Computed properties of Mg4ZnCdSe6 (C2)

Mg4ZnCdSe6 was derived from Mg2ZnO3 (C2/c; itself made from MgO by substitution) by replacing 50% of the Zn by Cd in an ordered pattern, then replacing O by Se.

Method
VASP relaxed the cell in HSE06, with PBE PAW potentials (Mg, Zn, Se, Cd), a 520 eV cutoff, Gaussian smearing of 0.02 eV, 25% exact exchange screened at 0.2 1/Å, and energies, forces and stresses corrected to twice the k-points along each axis by r2SCAN's change. A copy was also relaxed with r2SCAN (VASP).

Computing times, on virtual CPUs of a shared Intel Xeon server
Method | k-points | One run
HSE06 (VASP) | 2×2×2 | not given
r2SCAN (VASP) | 5×5×4 | not given
TASK (GPAW) | 5×5×4 | 19 min on 8 CPUs
HSE06+BSE (VASP) | 5×5×4 | not given
One run is the wall time to compute the 12-atom cell from scratch, at fixed geometry with those k-points, plus any analysis of its bands, orbitals and charges, which differs between methods. Semilocal runs correct the energies, forces and stresses of HSE06 (VASP) for a coarse k-mesh, and a single run's time leaves them out. The time of a method with +BSE in its name includes its semilocal bands and screening, but not the run whose gap it borrows.

Optical values are for the mean permittivity over polarisations, from direct transitions, broadened by 0.1 eV or more, and lack excitons, local fields and phonons. They have a k-mesh of their own (8×8×6), which can leave them a few per cent off. For HSE06 they come from its own bands, often on a coarser mesh. The onset of absorption is not the band gap. In tests on known crystals, it was typically 23% too low in PBEsol and 8% too low in r2SCAN, but 9% too high with the hybrid HSE06. The HSE06 k-mesh is coarse, which can put its gap about 0.1 eV off.

Structure
data_Mg4ZnCdSe6
_symmetry_space_group_name_H-M 'C2'
_symmetry_Int_Tables_number 5
_cell_length_a 6.716
_cell_length_b 11.62
_cell_length_c 6.722
_cell_angle_alpha 90
_cell_angle_beta 109.61
_cell_angle_gamma 90
loop_
_atom_site_label
_atom_site_fract_x
_atom_site_fract_y
_atom_site_fract_z
Se1 0.2517 0.4188 0.2426
Se2 0.2474 0.0866 0.244
Se3 0.2417 0.7446 0.2447
Mg1 0 0.084 0.5
Mg2 0 0.7483 0.5
Mg3 0 0.917 0
Mg4 0 0.2521 0
Cd1 0 0.4164 0.5
Zn1 0 0.5823 0

Stability
At 0 K, the machine-learned potential MACE-MPA-0 finds no imaginary vibration at the zone centre.

Properties
Band gap (eV): HSE06 gives 1.42, r2SCAN gives 1.07
Formation energy (eV/atom): HSE06 gives −1.113, r2SCAN gives −1.153
Volume per atom (Å³): HSE06 gives 20.59, r2SCAN gives 20.65
Onset of strong absorption (10 per μm), in eV: HSE06 gives 3.65, r2SCAN gives 3.19

In HSE06 the gap is nearly direct; the valence edge is mainly Se p; the conduction edge is mainly Mg s, Zn s and Cd s. LDA in the program GPAW disagrees on the band gap, giving 0.38 eV. TASK in the program GPAW disagrees on the band gap, giving 2.04 eV.